Relaxed structures: La2PtPd5

One point defect at a time was put into La2PtPd5: La-on-Pd antisite (site 1 of 3); La-on-Pd antisite (site 3 of 3); La vacancy. The perfect cell has 32 atoms. Its lattice was held, and the atoms relaxed.

La2PtPd5 (Pbam), relaxed in r2SCAN:
{"group": "Pbam", "cell": {"a": 5.943, "b": 11.892, "c": 4.206}, "sites": [["La", "4g", 0.25, 0.8752, 0], ["Pd", "2b", 0, 0, 0.5], ["Pd", "4g", 0.2496, 0.6248, 0], ["Pd", "4h", 0.0003, 0.7491, 0.5], ["Pt", "2d", 0, 0.5, 0.5]]}

A neutral La-on-Pd antisite (site 1 of 3) in La2PtPd5 (Pbam), 32-atom cell, relaxed in r2SCAN:
{"group": "C2/m", "cell": {"a": 11.887, "b": 8.412, "c": 11.892, "beta": 90.0}, "sites": [["La", "2a", 0, 0, 0], ["La", "8j", 0.1203, 0.2513, 0.3777], ["La", "8j", 0.1421, 0.2702, 0.8639], ["Pd", "2b", 0, 0.5, 0], ["Pd", "4i", 0.0073, 0.5, 0.7437], ["Pd", "4i", 0.0158, 0, 0.744], ["Pd", "4i", 0.2284, 0, 0.2472], ["Pd", "4i", 0.2463, 0.5, 0.2545], ["Pd", "4i", 0.2485, 0, 0.4992], ["Pd", "8j", 0.1128, 0.2637, 0.1262], ["Pd", "8j", 0.1299, 0.2527, 0.6227], ["Pt", "2c", 0, 0, 0.5], ["Pt", "2d", 0, 0.5, 0.5], ["Pt", "4i", 0.2475, 0.5, 0.0156]]}

A neutral La-on-Pd antisite (site 1 of 3) in La2PtPd5 (Pbam), 32-atom cell, relaxed in PBEsol:
{"group": "C2/m", "cell": {"a": 11.741, "b": 8.323, "c": 11.744, "beta": 90.0}, "sites": [["La", "2a", 0, 0, 0], ["La", "8j", 0.1219, 0.2514, 0.3772], ["La", "8j", 0.1387, 0.2684, 0.8638], ["Pd", "2b", 0, 0.5, 0], ["Pd", "4i", 0.0046, 0.5, 0.7449], ["Pd", "4i", 0.0124, 0, 0.7443], ["Pd", "4i", 0.2327, 0, 0.2479], ["Pd", "4i", 0.2479, 0.5, 0.253], ["Pd", "4i", 0.2486, 0, 0.4994], ["Pd", "8j", 0.1165, 0.2616, 0.1252], ["Pd", "8j", 0.1283, 0.2522, 0.6227], ["Pt", "2c", 0, 0, 0.5], ["Pt", "2d", 0, 0.5, 0.5], ["Pt", "4i", 0.2479, 0.5, 0.0116]]}

A neutral La-on-Pd antisite (site 3 of 3) in La2PtPd5 (Pbam), 32-atom cell, relaxed in r2SCAN:
32
Lattice="-5.9434 0 -4.206 5.9434 0 -4.206 0 -11.8915 0" pbc="T T T"
Pt 2.949 -11.79 -6.309
Pt -2.915 -11.746 -6.309
Pd 0.279 -11.58 -6.309
Pd -2.918 -8.935 -6.309
Pd -0.011 -8.83 -6.309
Pd -2.878 -6.167 -6.309
Pt -0.045 -5.956 -6.309
Pd 2.918 -6 -6.309
Pd 2.814 -3.069 -6.309
La -0.927 -2.115 -6.309
Pd 4.557 -1.518 -4.786
Pd 1.383 -4.472 -4.357
La 4.415 -4.641 -4.291
La -4.273 -1.479 -4.316
Pd -4.375 -10.366 -4.238
La -1.417 -10.375 -4.176
Pd 1.568 -10.366 -4.174
La 4.526 -10.375 -4.236
Pd -1.459 -7.485 -4.162
Pd 4.485 -7.485 -4.25
La -4.441 -7.45 -4.199
La 1.502 -7.45 -4.213
La -1.528 -4.641 -4.121
Pd -4.561 -4.472 -4.055
La 1.67 -1.479 -4.096
Pd -1.386 -1.518 -3.626
Pd 0.202 -11.745 -2.103
Pd -2.958 -8.921 -2.103
Pd 0.064 -8.895 -2.103
Pt 0.062 -6.01 -2.103
Pd 2.655 -3.539 -2.103
Pd 0.041 -3.174 -2.103

A neutral La-on-Pd antisite (site 3 of 3) in La2PtPd5 (Pbam), 32-atom cell, relaxed in PBEsol:
32
Lattice="-5.8706 0 -4.1613 5.8706 0 -4.1613 0 -11.7441 0" pbc="T T T"
Pt -2.81 -11.669 -6.242
Pt 2.901 -11.651 -6.242
Pd 0.231 -11.469 -6.242
Pd -2.881 -8.835 -6.242
Pd 0.001 -8.73 -6.242
Pd -2.879 -6.05 -6.242
Pt -0.054 -5.872 -6.242
Pd 2.871 -5.92 -6.242
Pd 2.794 -3.006 -6.242
La -0.792 -2.21 -6.242
Pd 4.482 -1.469 -4.659
La 4.344 -4.574 -4.253
Pd 1.366 -4.421 -4.282
La -4.235 -1.46 -4.269
Pd -4.315 -10.257 -4.197
La 4.475 -10.236 -4.195
La -4.388 -7.365 -4.156
La 1.483 -7.365 -4.166
Pd 4.427 -7.382 -4.194
Pd 1.555 -10.257 -4.126
La -1.396 -10.236 -4.127
Pd -1.444 -7.382 -4.129
La -1.527 -4.574 -4.07
La 1.636 -1.46 -4.054
Pd -4.504 -4.421 -4.04
Pd -1.389 -1.469 -3.664
Pd 0.201 -11.627 -2.081
Pd -2.921 -8.81 -2.081
Pd 0.065 -8.79 -2.081
Pt 0.051 -5.924 -2.081
Pd 2.638 -3.411 -2.081
Pd 0.013 -3.091 -2.081

A neutral La vacancy in La2PtPd5 (Pbam), 32-atom cell, relaxed in r2SCAN:
31
Lattice="-5.9434 0 -4.206 5.9434 0 -4.206 0 -11.8915 0" pbc="T T T"
Pd 0.087 -8.834 -6.396
Pt 0.053 -6.004 -6.374
Pd -0.001 -11.877 -6.307
Pt 2.973 -11.873 -6.306
Pd -0.001 -3 -6.306
Pd 2.967 -2.973 -6.309
Pd -3.018 -8.869 -6.239
Pd -3.066 -6.017 -6.226
Pd 1.496 -10.418 -4.206
Pd -4.448 -10.33 -4.206
La -1.481 -10.314 -4.206
La 4.468 -10.31 -4.206
Pd -1.612 -7.438 -4.206
La 1.488 -7.431 -4.206
Pd 4.632 -7.415 -4.206
Pd -4.486 -4.581 -4.206
La -1.496 -4.565 -4.206
La 4.442 -4.546 -4.206
Pd 1.475 -4.446 -4.206
La -4.46 -1.486 -4.206
Pd -1.491 -1.481 -4.206
La 1.482 -1.481 -4.206
Pd 4.45 -1.477 -4.206
Pd -3.018 -8.869 -2.173
Pd -3.066 -6.017 -2.186
Pd -0.001 -11.877 -2.104
Pt 2.973 -11.873 -2.106
Pd -0.001 -3 -2.106
Pd 2.967 -2.973 -2.103
Pd 0.087 -8.834 -2.016
Pt 0.053 -6.004 -2.038

A neutral La vacancy in La2PtPd5 (Pbam), 32-atom cell, relaxed in PBEsol:
31
Lattice="-5.8706 0 -4.1613 5.8706 0 -4.1613 0 -11.7441 0" pbc="T T T"
Pd 0.1 -8.732 -6.327
Pt 0.042 -5.93 -6.3
Pt -2.935 -11.726 -6.241
Pd 0.001 -11.73 -6.242
Pd -2.951 -8.754 -6.173
Pd -3.021 -5.939 -6.161
Pd -0.018 -2.961 -6.242
Pd 2.911 -2.94 -6.243
Pd 1.493 -10.285 -4.161
Pd -4.374 -10.202 -4.161
La -1.443 -10.192 -4.161
La 4.426 -10.194 -4.161
La 1.491 -7.35 -4.161
Pd -1.557 -7.33 -4.161
Pd 4.583 -7.32 -4.161
Pd -4.453 -4.539 -4.161
La -1.496 -4.478 -4.161
La 4.367 -4.47 -4.161
Pd 1.435 -4.411 -4.161
La -4.42 -1.473 -4.161
Pd -1.485 -1.457 -4.161
La 1.451 -1.468 -4.161
Pd 4.379 -1.456 -4.161
Pd -3.021 -5.939 -2.162
Pt -2.935 -11.726 -2.081
Pd 0.001 -11.73 -2.081
Pd -2.951 -8.754 -2.15
Pd -0.018 -2.961 -2.081
Pd 2.911 -2.94 -2.08
Pd 0.1 -8.732 -1.996
Pt 0.042 -5.93 -2.022
